Crystal record: Ba2SnP2 (P21/c)

This crystal was derived from Ba2GeP2 (P21/c) by replacing Ge by Sn.

VASP relaxed the cell in r2SCAN, with PBE PAW potentials (P, Sn_d, Ba_sv_GW), a 520 eV cutoff, Gaussian smearing of 0.02 eV. That geometry also served for the hybrid HSE06 (VASP). A copy was also relaxed with PBEsol (GPAW).

Computing times, on virtual CPUs of a shared Intel Xeon server
Method | k-points | One run
r2SCAN (VASP) | 3×3×3 | not given
r2SCAN (GPAW) | 3×3×3 | 56 min on 8 CPUs
PBEsol (GPAW) | 3×3×3 | 5.4 min on 8 CPUs
rMS-RPBEl (VASP) | 3×3×3 | not given
r2SCAN0 (VASP) | 2×1×2 | not given
HSE06 (VASP) | 2×1×2 | not given
One run is the wall time to compute the 20-atom cell from scratch, at fixed geometry with those k-points, plus any analysis of its bands, orbitals and charges, which differs between methods.

The formation energy's elemental references include orthorhombic P.

The crystal is monoclinic (P21/c). Its primitive cell in extended XYZ format, in Å:
20
Lattice="8.8285 0 0.1003 0 9.7449 0 -2.0554 0 7.4293" pbc="T T T"
P 0.583 5.975 4.89
P 6.19 3.77 2.64
P 5.162 1.102 6.355
P 1.611 8.643 1.175
P 0.782 1.05 4.944
P 5.991 8.695 2.585
P 4.963 5.923 6.3
P 1.81 3.822 1.23
Sn 1.019 0.489 7.364
Sn 5.754 9.256 0.166
Sn 4.727 5.361 3.881
Sn 2.047 4.384 3.649
Ba -0.41 1.322 1.946
Ba 7.183 8.423 5.584
Ba 8.211 6.195 1.869
Ba -1.438 3.55 5.66
Ba 3.814 6.437 0.664
Ba 2.959 3.308 6.866
Ba 3.987 1.564 3.151
Ba 2.786 8.181 4.378

Band gap (eV): r2SCAN gives 0.58, HSE06 gives 0.82, PBEsol gives 0.43
Formation energy (eV/atom): r2SCAN gives −1.001, PBEsol gives −0.847
Volume per atom (Å³): r2SCAN gives 32.06, PBEsol gives 30.68
Harmonic-mean electron mass (m_e): r2SCAN gives 0.547

In r2SCAN the gap is nearly direct; the conduction edge is mainly Sn p and P p. r2SCAN0 typically makes a semiconductor's gap 0.7 eV too wide. The hybrid r2SCAN0 in the program VASP disagrees on the band gap, giving 1.42 eV.

At 0 K, the machine-learned potential PET-MAD-S 1.6 finds no imaginary vibration in a supercell of 80 atoms.